Relaxed structures: VWSi2C4

One point defect at a time was put into VWSi2C4: C vacancy (next to 3 Si and 1 V); Si vacancy (site 2 of 2). The perfect cell has 32 atoms. Its lattice was held, and the atoms relaxed.

VWSi2C4 (P3m1), relaxed in PBE (GPAW):
{"group": "P3m1", "cell": {"a": 3.113, "c": 10.93}, "sites": [["C", "1a", 0, 0, 0.5013], ["C", "1a", 0, 0, 0.9828], ["C", "1b", "1/3", "2/3", 0.7529], ["C", "1c", "2/3", "1/3", 0.2692], ["Si", "1b", "1/3", "2/3", 0.9323], ["Si", "1c", "2/3", "1/3", 0.4489], ["V", "1a", 0, 0, 0.6854], ["W", "1a", 0, 0, 0.1792]]}

A neutral C vacancy (next to 3 Si and 1 V) in VWSi2C4 (P3m1), 32-atom cell, relaxed in PBE (GPAW):
{"group": "P3m1", "cell": {"a": 6.225, "c": 10.93}, "sites": [["C", "1a", 0, 0, 0.985], ["C", "1b", "1/3", "2/3", 0.2589], ["C", "1c", "2/3", "1/3", 0.7517], ["C", "3d", 0.0022, 0.5011, 0.9845], ["C", "3d", 0.0049, 0.5024, 0.4998], ["C", "3d", 0.1621, 0.3242, 0.7501], ["C", "3d", 0.3189, 0.1594, 0.2778], ["Si", "1b", "1/3", "2/3", 0.4409], ["Si", "1c", "2/3", "1/3", 0.9339], ["Si", "3d", 0.1651, 0.3303, 0.9302], ["Si", "3d", 0.3268, 0.1634, 0.4569], ["V", "1a", 0, 0, 0.6609], ["V", "3d", 0.0026, 0.5013, 0.6839], ["W", "1a", 0, 0, 0.1824], ["W", "3d", 0.5105, 0.0211, 0.181]]}

A neutral Si vacancy (site 2 of 2) in VWSi2C4 (P3m1), 32-atom cell, relaxed in PBE (GPAW):
{"group": "P3m1", "cell": {"a": 6.225, "c": 10.93}, "sites": [["C", "1a", 0, 0, 0.2261], ["C", "1b", "1/3", "2/3", 0.7506], ["C", "1c", "2/3", "1/3", 0.5086], ["C", "1c", "2/3", "1/3", 0.9847], ["C", "3d", 0.1673, 0.3346, 0.9832], ["C", "3d", 0.178, 0.3561, 0.5112], ["C", "3d", 0.3347, 0.1674, 0.7526], ["C", "3d", 0.5046, 0.0092, 0.2744], ["Si", "1b", "1/3", "2/3", 0.9261], ["Si", "3d", 0.335, 0.1675, 0.9303], ["Si", "3d", 0.5019, 0.0038, 0.4535], ["V", "1c", "2/3", "1/3", 0.6916], ["V", "3d", 0.1663, 0.3326, 0.6793], ["W", "1c", "2/3", "1/3", 0.1826], ["W", "3d", 0.1766, 0.3531, 0.1783]]}
